Relaxed structures: InGa6P5As2

A uniaxial stress strained InGa6P5As2 along [11-20]. Positive strain is tensile. Indices refer to the conventional cell of the ordered crystal (R3m). The atoms and the rest of the lattice relaxed, so that the only stress is the imposed one.

InGa6P5As2 (R3m), relaxed in HSE06:
{"group": "R3m", "cell": {"a": 3.947, "c": 67.975}, "sites": [["As", "3a", 0, 0, 0.4608], ["As", "3a", 0, 0, 0.8951], ["Ga", "3a", 0, 0, 0.2869], ["Ga", "3a", 0, 0, 0.4249], ["Ga", "3a", 0, 0, 0.5743], ["Ga", "3a", 0, 0, 0.7123], ["Ga", "3a", 0, 0, 0.8589], ["Ga", "3a", 0, 0, 0.9996], ["In", "3a", 0, 0, 0.1437], ["P", "3a", 0, 0, 0.0344], ["P", "3a", 0, 0, 0.1811], ["P", "3a", 0, 0, 0.3218], ["P", "3a", 0, 0, 0.6091], ["P", "3a", 0, 0, 0.7471]]}

InGa6P5As2 (R3m), -0.75% uniaxial strain along [11-20], relaxed in HSE06:
{"group": "Cm", "cell": {"a": 6.851, "b": 3.917, "c": 22.794, "beta": 95.59}, "sites": [["As", "2a", 0.3947, 0.5, 0.6852], ["As", "2a", 0.4604, 0, 0.3822], ["Ga", "2a", 0.0747, 0.5, 0.723], ["Ga", "2a", 0.2125, 0.5, 0.1368], ["Ga", "2a", 0.2872, 0, 0.8608], ["Ga", "2a", 0.3592, 0.5, 0.5769], ["Ga", "2a", 0.4252, 0, 0.2746], ["Ga", "2a", 0.4998, 0.5, 0.9988], ["In", "2a", 0.1444, 0, 0.4313], ["P", "2a", 0.0341, 0, 0.1032], ["P", "2a", 0.1087, 0.5, 0.8272], ["P", "2a", 0.1808, 0, 0.5434], ["P", "2a", 0.2468, 0.5, 0.2413], ["P", "2a", 0.3214, 0, 0.9652]]}

InGa6P5As2 (R3m), -0.75% uniaxial strain along [11-20], relaxed in PBEsol:
{"group": "Cm", "cell": {"a": 6.817, "b": 3.898, "c": 22.701, "beta": 95.58}, "sites": [["As", "2a", 0.3947, 0.5, 0.6854], ["As", "2a", 0.4601, 0, 0.3817], ["Ga", "2a", 0.0748, 0.5, 0.7233], ["Ga", "2a", 0.2125, 0.5, 0.1366], ["Ga", "2a", 0.2872, 0, 0.8609], ["Ga", "2a", 0.3592, 0.5, 0.5771], ["Ga", "2a", 0.4252, 0, 0.2742], ["Ga", "2a", 0.4999, 0.5, 0.9987], ["In", "2a", 0.1445, 0, 0.4316], ["P", "2a", 0.0341, 0, 0.1031], ["P", "2a", 0.1088, 0.5, 0.8274], ["P", "2a", 0.1808, 0, 0.5437], ["P", "2a", 0.2468, 0.5, 0.241], ["P", "2a", 0.3214, 0, 0.9653]]}

InGa6P5As2 (R3m), -0.75% uniaxial strain along [11-20], relaxed in r2SCAN:
{"group": "Cm", "cell": {"a": 6.834, "b": 3.907, "c": 22.759, "beta": 95.58}, "sites": [["As", "2a", 0.3948, 0.5, 0.6854], ["As", "2a", 0.4602, 0, 0.3817], ["Ga", "2a", 0.0748, 0.5, 0.7232], ["Ga", "2a", 0.2125, 0.5, 0.1367], ["Ga", "2a", 0.2872, 0, 0.8609], ["Ga", "2a", 0.3593, 0.5, 0.5773], ["Ga", "2a", 0.4251, 0, 0.2744], ["Ga", "2a", 0.4998, 0.5, 0.9988], ["In", "2a", 0.1444, 0, 0.4314], ["P", "2a", 0.034, 0, 0.1031], ["P", "2a", 0.1088, 0.5, 0.8273], ["P", "2a", 0.1809, 0, 0.5438], ["P", "2a", 0.2468, 0.5, 0.2411], ["P", "2a", 0.3214, 0, 0.9652]]}

InGa6P5As2 (R3m), -1.5% uniaxial strain along [11-20], relaxed in HSE06:
{"group": "Cm", "cell": {"a": 6.865, "b": 3.888, "c": 22.815, "beta": 95.44}, "sites": [["As", "2a", 0.3944, 0.5, 0.6852], ["As", "2a", 0.46, 0, 0.3821], ["Ga", "2a", 0.0001, 0, 0.9988], ["Ga", "2a", 0.0752, 0.5, 0.7231], ["Ga", "2a", 0.2128, 0.5, 0.1368], ["Ga", "2a", 0.2874, 0, 0.8608], ["Ga", "2a", 0.3594, 0.5, 0.577], ["Ga", "2a", 0.4255, 0, 0.2746], ["In", "2a", 0.1452, 0, 0.4314], ["P", "2a", 0.0337, 0, 0.1032], ["P", "2a", 0.1084, 0.5, 0.8272], ["P", "2a", 0.1804, 0, 0.5434], ["P", "2a", 0.2465, 0.5, 0.2413], ["P", "2a", 0.321, 0, 0.9652]]}

InGa6P5As2 (R3m), -1.5% uniaxial strain along [11-20], relaxed in PBEsol:
{"group": "Cm", "cell": {"a": 6.832, "b": 3.868, "c": 22.723, "beta": 95.43}, "sites": [["As", "2a", 0.3943, 0.5, 0.6853], ["As", "2a", 0.4596, 0, 0.3816], ["Ga", "2a", 0.0002, 0, 0.9988], ["Ga", "2a", 0.0752, 0.5, 0.7234], ["Ga", "2a", 0.2129, 0.5, 0.1366], ["Ga", "2a", 0.2875, 0, 0.861], ["Ga", "2a", 0.3595, 0.5, 0.5772], ["Ga", "2a", 0.4256, 0, 0.2743], ["In", "2a", 0.1451, 0, 0.4317], ["P", "2a", 0.0337, 0, 0.103], ["P", "2a", 0.1084, 0.5, 0.8274], ["P", "2a", 0.1804, 0, 0.5436], ["P", "2a", 0.2465, 0.5, 0.2409], ["P", "2a", 0.3211, 0, 0.9652]]}

InGa6P5As2 (R3m), -1.5% uniaxial strain along [11-20], relaxed in r2SCAN:
{"group": "Cm", "cell": {"a": 6.848, "b": 3.878, "c": 22.779, "beta": 95.43}, "sites": [["As", "2a", 0.3944, 0.5, 0.6854], ["As", "2a", 0.4597, 0, 0.3816], ["Ga", "2a", 0.0001, 0, 0.9988], ["Ga", "2a", 0.0752, 0.5, 0.7233], ["Ga", "2a", 0.2128, 0.5, 0.1367], ["Ga", "2a", 0.2875, 0, 0.8609], ["Ga", "2a", 0.3595, 0.5, 0.5774], ["Ga", "2a", 0.4255, 0, 0.2744], ["In", "2a", 0.1452, 0, 0.4315], ["P", "2a", 0.0337, 0, 0.103], ["P", "2a", 0.1084, 0.5, 0.8272], ["P", "2a", 0.1805, 0, 0.5437], ["P", "2a", 0.2464, 0.5, 0.241], ["P", "2a", 0.3211, 0, 0.9651]]}

InGa6P5As2 (R3m), -2.25% uniaxial strain along [11-20], relaxed in HSE06:
{"group": "Cm", "cell": {"a": 6.88, "b": 3.858, "c": 22.836, "beta": 95.3}, "sites": [["As", "2a", 0.394, 0.5, 0.6851], ["As", "2a", 0.4596, 0, 0.382], ["Ga", "2a", 0.0004, 0, 0.9989], ["Ga", "2a", 0.0756, 0.5, 0.7232], ["Ga", "2a", 0.2131, 0.5, 0.1369], ["Ga", "2a", 0.2877, 0, 0.8609], ["Ga", "2a", 0.3597, 0.5, 0.5771], ["Ga", "2a", 0.4259, 0, 0.2747], ["In", "2a", 0.1459, 0, 0.4315], ["P", "2a", 0.0334, 0, 0.1031], ["P", "2a", 0.108, 0.5, 0.8271], ["P", "2a", 0.18, 0, 0.5433], ["P", "2a", 0.2462, 0.5, 0.2412], ["P", "2a", 0.3207, 0, 0.9651]]}

InGa6P5As2 (R3m), -2.25% uniaxial strain along [11-20], relaxed in PBEsol:
{"group": "Cm", "cell": {"a": 6.847, "b": 3.839, "c": 22.745, "beta": 95.28}, "sites": [["As", "2a", 0.3939, 0.5, 0.6852], ["As", "2a", 0.4591, 0, 0.3815], ["Ga", "2a", 0.0006, 0, 0.9989], ["Ga", "2a", 0.0757, 0.5, 0.7235], ["Ga", "2a", 0.2132, 0.5, 0.1367], ["Ga", "2a", 0.2878, 0, 0.8611], ["Ga", "2a", 0.3597, 0.5, 0.5773], ["Ga", "2a", 0.4261, 0, 0.2743], ["In", "2a", 0.1458, 0, 0.4318], ["P", "2a", 0.0333, 0, 0.1029], ["P", "2a", 0.108, 0.5, 0.8273], ["P", "2a", 0.1799, 0, 0.5436], ["P", "2a", 0.2462, 0.5, 0.2408], ["P", "2a", 0.3207, 0, 0.9651]]}

InGa6P5As2 (R3m), -2.25% uniaxial strain along [11-20], relaxed in r2SCAN:
{"group": "Cm", "cell": {"a": 6.863, "b": 3.848, "c": 22.8, "beta": 95.29}, "sites": [["As", "2a", 0.394, 0.5, 0.6853], ["As", "2a", 0.4593, 0, 0.3815], ["Ga", "2a", 0.0004, 0, 0.9989], ["Ga", "2a", 0.0756, 0.5, 0.7234], ["Ga", "2a", 0.2131, 0.5, 0.1368], ["Ga", "2a", 0.2878, 0, 0.861], ["Ga", "2a", 0.3598, 0.5, 0.5775], ["Ga", "2a", 0.4258, 0, 0.2744], ["In", "2a", 0.1459, 0, 0.4316], ["P", "2a", 0.0333, 0, 0.1029], ["P", "2a", 0.108, 0.5, 0.8272], ["P", "2a", 0.1801, 0, 0.5437], ["P", "2a", 0.2461, 0.5, 0.2409], ["P", "2a", 0.3207, 0, 0.9651]]}

InGa6P5As2 (R3m), -2.25% uniaxial strain along [11-20], other dimensions held, relaxed in HSE06:
{"group": "Cm", "cell": {"a": 6.836, "b": 3.858, "c": 22.774, "beta": 95.74}, "sites": [["As", "2a", 0.3933, 0.5, 0.6851], ["As", "2a", 0.4595, 0, 0.3819], ["Ga", "2a", 0.0006, 0, 0.9989], ["Ga", "2a", 0.075, 0.5, 0.7232], ["Ga", "2a", 0.2136, 0.5, 0.1369], ["Ga", "2a", 0.2875, 0, 0.8609], ["Ga", "2a", 0.3591, 0.5, 0.5771], ["Ga", "2a", 0.4269, 0, 0.2746], ["In", "2a", 0.146, 0, 0.4316], ["P", "2a", 0.0338, 0, 0.1031], ["P", "2a", 0.1077, 0.5, 0.8272], ["P", "2a", 0.1793, 0, 0.5434], ["P", "2a", 0.2471, 0.5, 0.2411], ["P", "2a", 0.3207, 0, 0.9651]]}

InGa6P5As2 (R3m), -2.25% uniaxial strain along [11-20], other dimensions held, relaxed in PBEsol:
{"group": "Cm", "cell": {"a": 6.802, "b": 3.839, "c": 22.679, "beta": 95.74}, "sites": [["As", "2a", 0.3931, 0.5, 0.6852], ["As", "2a", 0.459, 0, 0.3814], ["Ga", "2a", 0.0007, 0, 0.9988], ["Ga", "2a", 0.075, 0.5, 0.7235], ["Ga", "2a", 0.2139, 0.5, 0.1367], ["Ga", "2a", 0.2876, 0, 0.8611], ["Ga", "2a", 0.3589, 0.5, 0.5773], ["Ga", "2a", 0.4273, 0, 0.2742], ["In", "2a", 0.1458, 0, 0.432], ["P", "2a", 0.0339, 0, 0.1029], ["P", "2a", 0.1076, 0.5, 0.8274], ["P", "2a", 0.179, 0, 0.5436], ["P", "2a", 0.2474, 0.5, 0.2408], ["P", "2a", 0.3208, 0, 0.9651]]}

InGa6P5As2 (R3m), -2.25% uniaxial strain along [11-20], other dimensions held, relaxed in r2SCAN:
{"group": "Cm", "cell": {"a": 6.819, "b": 3.848, "c": 22.739, "beta": 95.74}, "sites": [["As", "2a", 0.3932, 0.5, 0.6853], ["As", "2a", 0.4593, 0, 0.3814], ["Ga", "2a", 0.0006, 0, 0.9989], ["Ga", "2a", 0.0749, 0.5, 0.7234], ["Ga", "2a", 0.2137, 0.5, 0.1367], ["Ga", "2a", 0.2875, 0, 0.861], ["Ga", "2a", 0.359, 0.5, 0.5775], ["Ga", "2a", 0.427, 0, 0.2744], ["In", "2a", 0.146, 0, 0.4317], ["P", "2a", 0.0339, 0, 0.1029], ["P", "2a", 0.1077, 0.5, 0.8272], ["P", "2a", 0.1792, 0, 0.5437], ["P", "2a", 0.2472, 0.5, 0.2409], ["P", "2a", 0.3208, 0, 0.9651]]}
